TiSiO4 (I-4)

TiSiO4 was built from GeSiO4 (I-4; itself made from SiO2 by substitution) by replacing Ge by Ti.

VASP relaxed the cell in PBE, with PBE PAW potentials (O, Si, Ti_sv), a 520 eV cutoff, Gaussian smearing of 0.02 eV. A copy was also relaxed with the machine-learned potential MACE-MPA-0+D3(BJ).

Computing times, on virtual CPUs of a shared server
Method | k-points | One run
PBE (VASP) | 7×7×7 | 2 min on 1 CPU
MACE-MPA-0+D3(BJ) | n/a | under 1 s on 1 CPU
One run is the wall time to compute the 6-atom cell from scratch, at fixed geometry with those k-points, plus any analysis of its bands, orbitals and charges, which differs between methods.

The relaxed crystal lies within 0.1 Å of the higher symmetry F-43m. In a test of crystals so near a higher symmetry, about one in twenty had stopped over 1 meV per atom short of its minimum.

Property | PBE | MACE-MPA-0+D3(BJ)
Band gap (eV) | 4.00 | n/a
Formation energy (eV/atom) | −2.925 | −3.000
Volume per atom (Å³) | 20.94 | 17.82
Bulk modulus (GPa) | 91 | 15
Mean electronic permittivity | 2.60 | n/a
Shear modulus (GPa) | 25 | 11
Debye temperature from elasticity (K) | 451 | 279
Highest TO phonon at Γ (cm⁻¹) | 1054 | 945

In PBE the gap is indirect; the valence edge is mainly O p; the conduction edge is mainly Ti d.

At 0 K, PBE finds a vibration that is very soft or unstable.

The crystal is tetragonal (I-4). Its primitive cell in JSON:
{"lattice_angstrom": [[-2.8106, 2.8106, 3.9754], [2.8106, -2.8106, 3.9754], [2.8106, 2.8106, -3.9754]], "species": ["O", "O", "O", "O", "Si", "Ti"], "fractional": [[0.3557, 0.1145, 0.2331], [0.8774, 0.6443, 0.7589], [0.8855, 0.1186, 0.2411], [0.8814, 0.1226, 0.7669], [0.0, 0.0, 0.0], [0.75, 0.25, 0.5]]}

Ti has 4 O at 1.81 Å; Si has 4 O at 1.63 Å.